Computed properties of HfFe2Pd9 (P-3m1)

This crystal was built from FePd3 (Pm-3m) by replacing 33.3% of the Fe by Hf in an ordered pattern.

Method
Structure relaxed by r2SCAN in our DFT code. Relaxed separately: the hybrid HSE06 (our DFT code) and PBEsol (our DFT code).

Computing times, on virtual CPUs of a shared AMD EPYC server
Method | k-points | One run
r2SCAN (our DFT code) | 7×7×5 | 2.4 min on 1 CPU
PBEsol (our DFT code) | 7×7×5 | 74 s on 1 CPU
rSCAN (VASP) | 7×7×5 | not given
HSE06 (our DFT code) | 7×7×5 | 56 s on 16 CPUs
HISS (our DFT code) | 7×7×5 | 56 s on 16 CPUs
PBEsol+DMFT (w2dynamics) | 8×8×6 | not given
One run is the wall time to compute the 12-atom cell from scratch, at fixed geometry with those k-points, plus any analysis of its bands, orbitals and charges, which differs between methods. DMFT's k-points and times are for primitive cells, which can have fewer atoms, and one run covers its bands and all the iterations of its loop.

HSE06 tends to make a metal's bands too wide and its moments too large, so a GGA is often nearer to measurement. Bulk HfFe2Pd9 was computed with parallel spins. At its relaxed geometry under PBEsol, the lower of two antiparallel starts ends about 30 meV per magnetic atom lower, so the moment, gap and stability given are not the ground state's.

Properties
Formation energy (eV/atom): r2SCAN gives −0.389, HSE06 gives −0.580, PBEsol gives −0.332
Spin moment per atom (μB): r2SCAN gives 0.74, HSE06 gives 0.73, PBEsol gives 0.72
Volume per atom (Å³): r2SCAN gives 14.91, HSE06 gives 15.00, PBEsol gives 14.57
Bulk modulus (GPa): PBEsol gives 198

It has no band gap in r2SCAN, and the states at the Fermi level are mainly Pd d and Fe d. It has none in HSE06 or HISS either. Dynamical mean-field theory (PBEsol+DMFT in w2dynamics; U = 6.6 eV and J = 0.82 eV on Fe d; U = 5.1 eV and J = 0.7 eV on Pd d) describes the paramagnet at 600 K. Such results depend on U and J. The paramagnet is a metal whose carriers scatter strongly off the large moments of Fe, so no mass enhancement is given. It has unscreened d moments of up to 3.0 μB.

Stability
At 0 K, r2SCAN finds no imaginary vibration at the zone centre. Its r2SCAN energy of mixing from FePd3 and HfPd3 in the Pm-3m structure is +10 meV/atom.

Structure
The crystal is trigonal (P-3m1). Its primitive cell in extended XYZ format, in Å:
12
Lattice="3.9096 0 3.9096 0 3.9096 3.9096 -3.9031 -3.9031 3.9031" pbc="T T T"
Hf 0 0 0
Fe 0.025 0.025 3.884
Fe -0.019 -0.019 7.838
Pd 0 1.955 1.955
Pd 0 1.939 5.88
Pd 0.006 -1.933 5.842
Pd 1.955 0 1.955
Pd 1.939 0 5.88
Pd -1.933 0.006 5.842
Pd -1.933 -1.933 3.903
Pd 1.955 1.955 3.91
Pd 1.939 1.939 7.819